Relaxed structures: Ta5TiC6

Biaxial strain was applied to Ta5TiC6 in the (001) plane. Positive strain is tensile. Indices refer to the conventional cell of the ordered crystal (C2/m). On the cubic axes of the simpler crystal in which Ti and Ta aren't told apart, (001) is of the type {111}. The atoms and the rest of the lattice relaxed, so that the only stress is the imposed one.

Ta5TiC6 (C2/m), relaxed in r2SCAN (VASP):
{"group": "C2/m", "cell": {"a": 16.332, "b": 3.149, "c": 5.444, "beta": 109.46}, "sites": [["C", "4i", 0.0823, 0.5, 0.2474], ["C", "4i", 0.0827, 0, 0.7514], ["C", "4i", 0.2499, 0.5, 0.7499], ["Ta", "2d", 0, 0.5, 0.5], ["Ta", "4i", 0.1654, 0.5, 0.0004], ["Ta", "4i", 0.1664, 0, 0.4985], ["Ti", "2a", 0, 0, 0]]}

Ta5TiC6 (C2/m), relaxed in PBEsol (VASP):
{"group": "C2/m", "cell": {"a": 16.236, "b": 3.131, "c": 5.412, "beta": 109.47}, "sites": [["C", "4i", 0.082, 0.5, 0.2464], ["C", "4i", 0.0825, 0, 0.7518], ["C", "4i", 0.2498, 0.5, 0.7497], ["Ta", "2d", 0, 0.5, 0.5], ["Ta", "4i", 0.1654, 0.5, 0.0003], ["Ta", "4i", 0.1661, 0, 0.4982], ["Ti", "2a", 0, 0, 0]]}

Ta5TiC6 (C2/m), -3% biaxial strain in the (001) plane, relaxed in r2SCAN (VASP):
{"group": "C2/m", "cell": {"a": 15.842, "b": 3.055, "c": 5.527, "beta": 108.57}, "sites": [["C", "4i", 0.0819, 0.5, 0.2459], ["C", "4i", 0.0825, 0, 0.7522], ["C", "4i", 0.2498, 0.5, 0.75], ["Ta", "2d", 0, 0.5, 0.5], ["Ta", "4i", 0.1652, 0.5, 0.0006], ["Ta", "4i", 0.1663, 0, 0.4985], ["Ti", "2a", 0, 0, 0]]}

Ta5TiC6 (C2/m), -3% biaxial strain in the (001) plane, relaxed in PBEsol (VASP):
{"group": "C2/m", "cell": {"a": 15.749, "b": 3.037, "c": 5.502, "beta": 108.57}, "sites": [["C", "4i", 0.0815, 0.5, 0.245], ["C", "4i", 0.0824, 0, 0.7524], ["C", "4i", 0.2498, 0.5, 0.7497], ["Ta", "2d", 0, 0.5, 0.5], ["Ta", "4i", 0.1652, 0.5, 0.0005], ["Ta", "4i", 0.166, 0, 0.4982], ["Ti", "2a", 0, 0, 0]]}

Ta5TiC6 (C2/m), -1.5% biaxial strain in the (001) plane, relaxed in r2SCAN (VASP):
{"group": "C2/m", "cell": {"a": 16.086, "b": 3.102, "c": 5.484, "beta": 109.01}, "sites": [["C", "4i", 0.0821, 0.5, 0.2466], ["C", "4i", 0.0826, 0, 0.7518], ["C", "4i", 0.2499, 0.5, 0.7499], ["Ta", "2d", 0, 0.5, 0.5], ["Ta", "4i", 0.1653, 0.5, 0.0005], ["Ta", "4i", 0.1663, 0, 0.4985], ["Ti", "2a", 0, 0, 0]]}

Ta5TiC6 (C2/m), -1.5% biaxial strain in the (001) plane, relaxed in PBEsol (VASP):
{"group": "C2/m", "cell": {"a": 15.992, "b": 3.084, "c": 5.455, "beta": 109.01}, "sites": [["C", "4i", 0.0817, 0.5, 0.2457], ["C", "4i", 0.0824, 0, 0.7521], ["C", "4i", 0.2498, 0.5, 0.7497], ["Ta", "2d", 0, 0.5, 0.5], ["Ta", "4i", 0.1654, 0.5, 0.0003], ["Ta", "4i", 0.1661, 0, 0.4982], ["Ti", "2a", 0, 0, 0]]}

Ta5TiC6 (C2/m), +1.5% biaxial strain in the (001) plane, relaxed in r2SCAN (VASP):
{"group": "C2/m", "cell": {"a": 16.422, "b": 3.196, "c": 5.407, "beta": 108.35}, "sites": [["C", "4i", 0.0826, 0.5, 0.9169], ["C", "4i", 0.0828, 0, 0.4145], ["C", "4i", 0.2499, 0.5, 0.7501], ["Ta", "2d", 0, 0.5, 0.5], ["Ta", "4i", 0.1654, 0.5, 0.3306], ["Ta", "4i", 0.1664, 0, 0.8344], ["Ti", "2a", 0, 0, 0]]}

Ta5TiC6 (C2/m), +1.5% biaxial strain in the (001) plane, relaxed in PBEsol (VASP):
{"group": "C2/m", "cell": {"a": 16.318, "b": 3.178, "c": 5.372, "beta": 108.31}, "sites": [["C", "4i", 0.0822, 0.5, 0.9172], ["C", "4i", 0.0826, 0, 0.4138], ["C", "4i", 0.2499, 0.5, 0.7502], ["Ta", "2d", 0, 0.5, 0.5], ["Ta", "4i", 0.1655, 0.5, 0.3309], ["Ta", "4i", 0.1662, 0, 0.8342], ["Ti", "2a", 0, 0, 0]]}

Ta5TiC6 (C2/m), +3% biaxial strain in the (001) plane, relaxed in r2SCAN (VASP):
{"group": "C2/m", "cell": {"a": 16.515, "b": 3.244, "c": 5.373, "beta": 107.25}, "sites": [["C", "4i", 0.0828, 0.5, 0.9168], ["C", "4i", 0.0828, 0, 0.415], ["C", "4i", 0.25, 0.5, 0.7502], ["Ta", "2d", 0, 0.5, 0.5], ["Ta", "4i", 0.1654, 0.5, 0.3309], ["Ta", "4i", 0.1665, 0, 0.8346], ["Ti", "2a", 0, 0, 0]]}

Ta5TiC6 (C2/m), +3% biaxial strain in the (001) plane, relaxed in PBEsol (VASP):
{"group": "C2/m", "cell": {"a": 16.407, "b": 3.225, "c": 5.335, "beta": 107.17}, "sites": [["C", "4i", 0.0824, 0.5, 0.9171], ["C", "4i", 0.0827, 0, 0.4143], ["C", "4i", 0.2499, 0.5, 0.7502], ["Ta", "2d", 0, 0.5, 0.5], ["Ta", "4i", 0.1655, 0.5, 0.3312], ["Ta", "4i", 0.1662, 0, 0.8344], ["Ti", "2a", 0, 0, 0]]}

Ta5TiC6 (C2/m), +3% biaxial strain in the (001) plane, other dimensions held, relaxed in r2SCAN (VASP):
{"group": "C2/m", "cell": {"a": 16.632, "b": 3.244, "c": 5.463, "beta": 108.12}, "sites": [["C", "4i", 0.0829, 0, 0.4154], ["C", "4i", 0.0831, 0.5, 0.9166], ["C", "4i", 0.25, 0, 0.2498], ["Ta", "2d", 0, 0.5, 0.5], ["Ta", "4i", 0.1653, 0.5, 0.3305], ["Ta", "4i", 0.1666, 0, 0.8346], ["Ti", "2a", 0, 0, 0]]}

Ta5TiC6 (C2/m), +3% biaxial strain in the (001) plane, other dimensions held, relaxed in PBEsol (VASP):
{"group": "C2/m", "cell": {"a": 16.532, "b": 3.225, "c": 5.431, "beta": 108.11}, "sites": [["C", "4i", 0.0827, 0.5, 0.9169], ["C", "4i", 0.0828, 0, 0.4148], ["C", "4i", 0.2499, 0.5, 0.7502], ["Ta", "2d", 0, 0.5, 0.5], ["Ta", "4i", 0.1654, 0.5, 0.3308], ["Ta", "4i", 0.1664, 0, 0.8344], ["Ti", "2a", 0, 0, 0]]}
